Relaxed structures: LaSc5Rh4

One point defect at a time was put into LaSc5Rh4: Rh vacancy (site 1 of 2); Sc-on-Rh antisite (site 2 of 2). The perfect cell has 40 atoms. Its lattice was held, and the atoms relaxed.

A neutral Rh vacancy (site 1 of 2) in LaSc5Rh4 (P4/mmm), 40-atom cell, relaxed in r2SCAN:
{"group": "I4mm", "cell": {"a": 6.456, "c": 36.824}, "sites": [["La", "2a", 0, 0, 0.4959], ["La", "2a", 0, 0, 0.9944], ["La", "4b", 0, 0.5, 0.0074], ["Rh", "2a", 0, 0, 0.2072], ["Rh", "2a", 0, 0, 0.294], ["Rh", "2a", 0, 0, 0.3824], ["Rh", "2a", 0, 0, 0.6195], ["Rh", "2a", 0, 0, 0.7058], ["Rh", "2a", 0, 0, 0.7935], ["Rh", "2a", 0, 0, 0.8821], ["Rh", "4b", 0, 0.5, 0.1178], ["Rh", "4b", 0, 0.5, 0.2058], ["Rh", "4b", 0, 0.5, 0.293], ["Rh", "4b", 0, 0.5, 0.3808], ["Sc", "8c", 0.2468, 0.2468, 0.5775], ["Sc", "8c", 0.248, 0.248, 0.1627], ["Sc", "8c", 0.2498, 0.2498, 0.7497], ["Sc", "8c", 0.2499, 0.2499, 0.4229], ["Sc", "8c", 0.2499, 0.2499, 0.3368]]}

A neutral Rh vacancy (site 1 of 2) in LaSc5Rh4 (P4/mmm), 40-atom cell, relaxed in PBEsol:
{"group": "I4mm", "cell": {"a": 6.416, "c": 36.027}, "sites": [["La", "2a", 0, 0, 0.5004], ["La", "2a", 0, 0, 0.9953], ["La", "4b", 0, 0.5, 0.0042], ["Rh", "2a", 0, 0, 0.2068], ["Rh", "2a", 0, 0, 0.2945], ["Rh", "2a", 0, 0, 0.3835], ["Rh", "2a", 0, 0, 0.6168], ["Rh", "2a", 0, 0, 0.7049], ["Rh", "2a", 0, 0, 0.7939], ["Rh", "2a", 0, 0, 0.8834], ["Rh", "4b", 0, 0.5, 0.1167], ["Rh", "4b", 0, 0.5, 0.2053], ["Rh", "4b", 0, 0.5, 0.2937], ["Rh", "4b", 0, 0.5, 0.3827], ["Sc", "8c", 0.2479, 0.2479, 0.1615], ["Sc", "8c", 0.2496, 0.2496, 0.5753], ["Sc", "8c", 0.2497, 0.2497, 0.4252], ["Sc", "8c", 0.2498, 0.2498, 0.7497], ["Sc", "8c", 0.25, 0.25, 0.3379]]}

A neutral Sc-on-Rh antisite (site 2 of 2) in LaSc5Rh4 (P4/mmm), 40-atom cell, relaxed in r2SCAN:
{"group": "I4mm", "cell": {"a": 6.456, "c": 36.824}, "sites": [["La", "2a", 0, 0, 0.4994], ["La", "2a", 0, 0, 0.9998], ["La", "4b", 0, 0.5, 0.4996], ["Rh", "2a", 0, 0, 0.119], ["Rh", "2a", 0, 0, 0.2922], ["Rh", "2a", 0, 0, 0.3829], ["Rh", "2a", 0, 0, 0.6156], ["Rh", "2a", 0, 0, 0.7062], ["Rh", "2a", 0, 0, 0.7956], ["Rh", "2a", 0, 0, 0.8826], ["Rh", "4b", 0, 0.5, 0.116], ["Rh", "4b", 0, 0.5, 0.2062], ["Rh", "4b", 0, 0.5, 0.2954], ["Rh", "4b", 0, 0.5, 0.3828], ["Sc", "2a", 0, 0, 0.2066], ["Sc", "8c", 0.2414, 0.2414, 0.752], ["Sc", "8c", 0.2417, 0.2417, 0.6604], ["Sc", "8c", 0.2484, 0.2484, 0.0749], ["Sc", "8c", 0.2486, 0.2486, 0.3385], ["Sc", "8c", 0.2499, 0.2499, 0.9243]]}

A neutral Sc-on-Rh antisite (site 2 of 2) in LaSc5Rh4 (P4/mmm), 40-atom cell, relaxed in PBEsol:
{"group": "I4mm", "cell": {"a": 6.416, "c": 36.027}, "sites": [["La", "2a", 0, 0, 0.4996], ["La", "2a", 0, 0, 0.9992], ["La", "4b", 0, 0.5, 0.4998], ["Rh", "2a", 0, 0, 0.1178], ["Rh", "2a", 0, 0, 0.2928], ["Rh", "2a", 0, 0, 0.3842], ["Rh", "2a", 0, 0, 0.6143], ["Rh", "2a", 0, 0, 0.7058], ["Rh", "2a", 0, 0, 0.796], ["Rh", "2a", 0, 0, 0.8839], ["Rh", "4b", 0, 0.5, 0.1148], ["Rh", "4b", 0, 0.5, 0.2058], ["Rh", "4b", 0, 0.5, 0.2958], ["Rh", "4b", 0, 0.5, 0.3841], ["Sc", "2a", 0, 0, 0.2061], ["Sc", "8c", 0.2417, 0.2417, 0.7518], ["Sc", "8c", 0.2419, 0.2419, 0.6596], ["Sc", "8c", 0.2483, 0.2483, 0.0732], ["Sc", "8c", 0.2486, 0.2486, 0.3393], ["Sc", "8c", 0.25, 0.25, 0.926]]}
